Relaxed structures: V8Ru

Films of V8Ru with (110) faces were cut to different thicknesses. Each has the bulk's composition, and bare surfaces. The in-plane lattice was held at the bulk's, and all atoms relaxed.

V8Ru (I4/mmm), relaxed in r2SCAN+SOC:
{"group": "I4/mmm", "cell": {"a": 8.951, "c": 2.963}, "sites": [["Ru", "2a", 0, 0, 0], ["V", "8h", 0.167, 0.167, 0.5], ["V", "8i", 0, 0.3349, 0]]}

The (110) surface of V8Ru (I4/mmm), 6.3 Å film, relaxed in r2SCAN:
9
Lattice="6.4997 0.004 0 -0.6771 2.8844 0 0 0 17.2028" pbc="T T F"
V 0 0 6.513
V 4.097 0.962 6.559
V 1.726 1.927 6.559
V 2.051 0.481 8.601
Ru -0.339 1.442 8.601
V 3.772 2.407 8.601
V 4.097 0.962 10.644
V 1.726 1.927 10.644
V 0 0 10.689

The (110) surface of V8Ru (I4/mmm), 6.3 Å film, relaxed in PBEsol:
9
Lattice="6.45 0.0014 0 -0.673 2.8672 0 0 0 17.2028" pbc="T T F"
V 0 0 6.519
V 4.07 0.955 6.573
V 1.707 1.913 6.573
V 2.036 0.478 8.601
Ru -0.337 1.434 8.601
V 3.741 2.391 8.601
V 4.07 0.955 10.629
V 1.707 1.913 10.629
V 0 0 10.683

The (110) surface of V8Ru (I4/mmm), 6.3 Å film, relaxed in r2SCAN+SOC:
9
Lattice="6.5005 0.0041 0 -0.6771 2.8846 0 0 0 17.2028" pbc="T T F"
V 0 0 6.516
V 4.095 0.961 6.56
V 1.728 1.927 6.56
V 2.051 0.482 8.601
Ru -0.339 1.442 8.601
V 3.772 2.407 8.601
V 4.095 0.961 10.643
V 1.728 1.927 10.643
V 0 0 10.687

The (110) surface of V8Ru (I4/mmm), 12.6 Å film, relaxed in r2SCAN:
18
Lattice="6.4997 0.004 0 -0.6771 2.8844 0 0 0 23.4804" pbc="T T F"
V 0 0 6.54
V 4.08 0.958 6.558
V 1.743 1.931 6.558
V 2.056 0.483 8.594
Ru -0.339 1.442 8.581
V 3.767 2.406 8.594
V 0 0 10.714
V 4.113 0.965 10.715
V 1.71 1.923 10.715
V 2.048 0.481 12.766
V -0.339 1.442 12.767
V 3.774 2.408 12.766
Ru 0 0 14.899
V 4.106 0.964 14.886
V 1.717 1.925 14.886
V 2.081 0.488 16.922
V -0.339 1.442 16.94
V 3.742 2.4 16.922

The (110) surface of V8Ru (I4/mmm), 12.6 Å film, relaxed in PBEsol:
18
Lattice="6.45 0.0014 0 -0.673 2.8672 0 0 0 23.4804" pbc="T T F"
V 0 0 6.558
V 4.056 0.952 6.592
V 1.721 1.916 6.592
V 2.042 0.479 8.614
Ru -0.337 1.434 8.598
V 3.735 2.389 8.614
V 0 0 10.722
V 4.084 0.959 10.716
V 1.693 1.91 10.716
V 2.03 0.476 12.764
V -0.337 1.434 12.759
V 3.747 2.392 12.764
Ru 0 0 14.882
V 4.072 0.956 14.866
V 1.705 1.913 14.866
V 2.057 0.483 16.888
V -0.337 1.434 16.922
V 3.72 2.386 16.888

The (110) surface of V8Ru (I4/mmm), 12.6 Å film, relaxed in r2SCAN+SOC:
18
Lattice="6.5005 0.0041 0 -0.6771 2.8846 0 0 0 23.4804" pbc="T T F"
V 0 0 6.538
V 4.08 0.958 6.557
V 1.743 1.931 6.557
V 2.056 0.483 8.592
Ru -0.339 1.442 8.58
V 3.767 2.406 8.592
V 0 0 10.712
V 4.112 0.965 10.712
V 1.711 1.923 10.712
V 2.05 0.481 12.768
V -0.339 1.442 12.768
V 3.774 2.408 12.768
Ru 0 0 14.901
V 4.106 0.964 14.888
V 1.717 1.925 14.888
V 2.082 0.489 16.923
V -0.339 1.442 16.943
V 3.742 2.4 16.923

The (110) surface of V8Ru (I4/mmm), 18.8 Å film, relaxed in r2SCAN:
27
Lattice="6.4997 0.004 0 -0.6771 2.8844 0 0 0 29.7579" pbc="T T F"
V 0 0 6.514
V 4.082 0.958 6.532
V 1.741 1.93 6.532
V 2.055 0.482 8.568
Ru -0.339 1.442 8.56
V 3.768 2.406 8.568
V 0 0 10.692
V 4.11 0.965 10.685
V 1.713 1.924 10.685
V 2.063 0.484 12.759
V -0.339 1.442 12.768
V 3.759 2.404 12.759
Ru 0 0 14.879
V 4.102 0.963 14.879
V 1.721 1.926 14.879
V 2.063 0.484 16.999
V -0.339 1.442 16.99
V 3.759 2.404 16.999
V 0 0 19.066
V 4.11 0.965 19.072
V 1.713 1.924 19.072
V 2.055 0.482 21.19
Ru -0.339 1.442 21.198
V 3.768 2.406 21.19
V 0 0 23.244
V 4.082 0.958 23.226
V 1.741 1.93 23.226

The (110) surface of V8Ru (I4/mmm), 18.8 Å film, relaxed in PBEsol:
27
Lattice="6.45 0.0014 0 -0.673 2.8672 0 0 0 29.7579" pbc="T T F"
V 0 0 6.56
V 4.057 0.952 6.593
V 1.72 1.916 6.593
V 2.041 0.479 8.613
Ru -0.337 1.434 8.602
V 3.736 2.389 8.613
V 0 0 10.725
V 4.081 0.958 10.711
V 1.696 1.911 10.711
V 2.044 0.48 12.778
V -0.337 1.434 12.78
V 3.733 2.389 12.778
Ru 0 0 14.879
V 4.066 0.954 14.879
V 1.711 1.914 14.879
V 2.044 0.48 16.98
V -0.337 1.434 16.978
V 3.733 2.389 16.98
V 0 0 19.033
V 4.081 0.958 19.047
V 1.696 1.911 19.047
V 2.041 0.479 21.145
V 3.736 2.389 21.145
Ru -0.337 1.434 21.156
V 0 0 23.198
V 4.057 0.952 23.165
V 1.72 1.916 23.165

The (110) surface of V8Ru (I4/mmm), 18.8 Å film, relaxed in r2SCAN+SOC:
27
Lattice="6.5005 0.0041 0 -0.6771 2.8846 0 0 0 29.7579" pbc="T T F"
V 0 0 6.511
V 4.081 0.958 6.532
V 1.742 1.931 6.532
V 2.055 0.482 8.566
Ru -0.339 1.442 8.559
V 3.768 2.406 8.566
V 0 0 10.69
V 4.11 0.965 10.683
V 1.713 1.924 10.683
V 2.063 0.484 12.759
V -0.339 1.442 12.767
V 3.76 2.404 12.759
Ru 0 0 14.879
V 4.102 0.963 14.879
V 1.721 1.926 14.879
V 2.063 0.484 16.999
V -0.339 1.442 16.99
V 3.76 2.404 16.999
V 0 0 19.067
V 4.11 0.965 19.075
V 1.713 1.924 19.075
V 2.055 0.482 21.192
Ru -0.339 1.442 21.199
V 3.768 2.406 21.192
V 0 0 23.246
V 4.081 0.958 23.226
V 1.742 1.931 23.226
